La6ZnBi2 (P-62m)

The starting structure is a calculated one from the Alexandria database (agm002325803).

Method
The geometry is from r2SCAN (our DFT code, 500 eV cutoff) under symmetry constraints. Single-point runs followed with the hybrid HSE06 (our DFT code). Values from PBEsol (our DFT code) and the machine-learned potential PET-OMat-S follow a separate relaxation.

Computing times, on virtual CPUs of a shared AMD EPYC server
Method | k-points | One run
r2SCAN (our DFT code) | 4×4×7 | 82 s on 1 CPU
r2SCAN (VASP) | 4×4×7 | not given
PBEsol (our DFT code) | 4×4×7 | 45 s on 1 CPU
r2SCAN+D3(BJ) (our DFT code) | 4×4×7 | 56 s on 1 CPU
HSE06 (our DFT code) | 4×4×7 | 2.6 min on 6 CPUs
HISS (our DFT code) | 4×4×7 | 87 s on 6 CPUs
PET-OMat-S | n/a | under 1 s on 1 CPU
One run is the wall time to compute the 9-atom cell from scratch, at fixed geometry with those k-points, plus any analysis of its bands, orbitals and charges, which differs between methods.

HSE06 tends to make a metal's bands too wide and its moments too large, so a GGA is often nearer to measurement. The density of states is a broadened average over interpolated bands, and can be 20% or more from the value at the Fermi level itself.

Structure
data_La6ZnBi2
_symmetry_space_group_name_H-M 'P-62m'
_symmetry_Int_Tables_number 189
_cell_length_a 8.726
_cell_length_b 8.726
_cell_length_c 4.531
_cell_angle_alpha 90
_cell_angle_beta 90
_cell_angle_gamma 120
loop_
_atom_site_label
_atom_site_fract_x
_atom_site_fract_y
_atom_site_fract_z
Zn1 0 0 0
La1 0 0.4358 0
La2 0 0.7656 0.5
Bi1 0.3333 0.6667 0.5

Properties
Property | r2SCAN | HSE06 | PBEsol | PET-OMat-S
Formation energy (eV/atom) | −0.635 | n/a | −0.542 | −0.523
Volume per atom (Å³) | 33.20 | n/a | 31.44 | 33.56
Bulk modulus (GPa) | n/a | n/a | 49 | 38
Density of states at E_F (states/eV per atom) | 1.38 | 1.12 | 1.35 | n/a
Shear modulus (GPa) | n/a | n/a | 17 | 12
Debye temperature from elasticity (K) | n/a | n/a | 159 | 131
Highest phonon at Γ (cm⁻¹) | n/a | n/a | 174 | 167

It has no band gap in r2SCAN, and the states at the Fermi level are mainly La d. It has none in HSE06 or HISS either.

Stability
At 0 K, PBEsol finds no imaginary vibration at the zone centre.